Computed properties of LuPtC2 (P4/nmm)

This crystal was derived from ScNiC2 (P4/nmm) by replacing Sc by Lu, then replacing Ni by Pt.

Structure relaxed by r2SCAN in our DFT code. Relaxed separately: the hybrid HSE06 (our DFT code) and PBEsol (our DFT code).

Computing times, on virtual CPUs of a shared AMD EPYC server
Method | k-points | One run
r2SCAN (our DFT code) | 12×12×6 | 93 s on 1 CPU
PBEsol (our DFT code) | 12×12×6 | 61 s on 1 CPU
mBEEF (VASP) | 12×12×6 | not given
r2SCAN+rVV10 (our DFT code) | 12×12×6 | 60 s on 1 CPU
HSE06 (our DFT code) | 10×10×5 | 75 s on 8 CPUs
One run is the wall time to compute the 8-atom cell from scratch, at fixed geometry with those k-points, plus any analysis of its bands, orbitals and charges, which differs between methods.

A machine-learned potential finds that this structure, once disturbed, distorts and gains at least 176 meV per atom. The formation energy's elemental references include diamond-cubic C. HSE06 tends to make a metal's bands too wide and its moments too large, so a GGA is often nearer to measurement. The density of states is a broadened average over interpolated bands, and can be 20% or more from the value at the Fermi level itself.

The crystal is tetragonal (P4/nmm). Its primitive cell in JSON:
{"lattice_angstrom": [[3.6884, 0.0, 0.0], [0.0, 3.6884, 0.0], [0.0, 0.0, 7.5714]], "species": ["C", "C", "C", "C", "Lu", "Lu", "Pt", "Pt"], "fractional": [[0.5, 0.0, 0.6405], [0.0, 0.5, 0.3595], [0.5, 0.0, 0.8193], [0.0, 0.5, 0.1807], [0.5, 0.0, 0.3399], [0.0, 0.5, 0.6601], [0.0, 0.0, 0.0], [0.5, 0.5, 0.0]]}

Formation energy (eV/atom): r2SCAN gives −0.190, HSE06 gives −0.132, PBEsol gives −0.096
Volume per atom (Å³): r2SCAN gives 12.88, HSE06 gives 12.86, PBEsol gives 12.64
Density of states at E_F (states/eV per atom): r2SCAN gives 0.24, HSE06 gives 0.19, PBEsol gives 0.26
Highest phonon at Γ (cm⁻¹): HSE06 gives 1446, PBEsol gives 1400

It has no band gap in r2SCAN, and the states at the Fermi level are mainly Pt d, Lu d and C p. It has none in HSE06 either.

At 0 K, r2SCAN finds a vibration that is very soft or unstable.